Relaxed structures: Ge3C

Biaxial strain was applied to Ge3C in the (10-10) plane. Positive strain is tensile. The atoms and the rest of the lattice relaxed, so that the only stress is the imposed one.

Ge3C (P3m1), -1.2% biaxial strain in the (10-10) plane, relaxed in PBEsol (VASP):
{"group": "Cm", "cell": {"a": 6.292, "b": 3.562, "c": 11.921, "beta": 90.02}, "sites": [["C", "2a", 0.1683, 0.5, 0.1383], ["C", "2a", 0.4998, 0.5, 0.926], ["Ge", "2a", 0.0017, 0, 0.0912], ["Ge", "2a", 0.1687, 0.5, 0.3046], ["Ge", "2a", 0.33, 0, 0.6767], ["Ge", "2a", 0.3329, 0, 0.88], ["Ge", "2a", 0.4987, 0.5, 0.3921], ["Ge", "2a", 0.4999, 0.5, 0.591]]}

Ge3C (P3m1), +1.2% biaxial strain in the (10-10) plane, relaxed in PBEsol (VASP):
{"group": "Cm", "cell": {"a": 6.191, "b": 3.648, "c": 12.21, "beta": 90.03}, "sites": [["C", "2a", 0.3349, 0, 0.1395], ["C", "2a", 0.4999, 0.5, 0.9275], ["Ge", "2a", 0.0002, 0, 0.5901], ["Ge", "2a", 0.0014, 0, 0.0909], ["Ge", "2a", 0.1634, 0.5, 0.6765], ["Ge", "2a", 0.1662, 0.5, 0.8797], ["Ge", "2a", 0.3353, 0, 0.3039], ["Ge", "2a", 0.4986, 0.5, 0.3918]]}

Ge3C (P3m1), +2.4% biaxial strain in the (10-10) plane, relaxed in PBEsol (VASP):
{"group": "Cm", "cell": {"a": 6.137, "b": 3.692, "c": 12.355, "beta": 90.09}, "sites": [["C", "2a", 0.3366, 0, 0.1397], ["C", "2a", 0.4998, 0.5, 0.9283], ["Ge", "2a", 0.0027, 0, 0.0907], ["Ge", "2a", 0.1598, 0.5, 0.6769], ["Ge", "2a", 0.1653, 0.5, 0.8803], ["Ge", "2a", 0.3381, 0, 0.3029], ["Ge", "2a", 0.498, 0.5, 0.3916], ["Ge", "2a", 0.4998, 0.5, 0.5897]]}

Ge3C (P3m1), +2.4% biaxial strain in the (10-10) plane, other dimensions held, relaxed in PBEsol (VASP):
{"group": "Cm", "cell": {"a": 6.244, "b": 3.692, "c": 12.355, "beta": 90.0}, "sites": [["C", "2a", 0.3347, 0, 0.1402], ["C", "2a", 0.4998, 0.5, 0.9282], ["Ge", "2a", 0.0003, 0, 0.5901], ["Ge", "2a", 0.0018, 0, 0.0908], ["Ge", "2a", 0.1632, 0.5, 0.6757], ["Ge", "2a", 0.1666, 0.5, 0.8799], ["Ge", "2a", 0.3353, 0, 0.3039], ["Ge", "2a", 0.4982, 0.5, 0.3912]]}
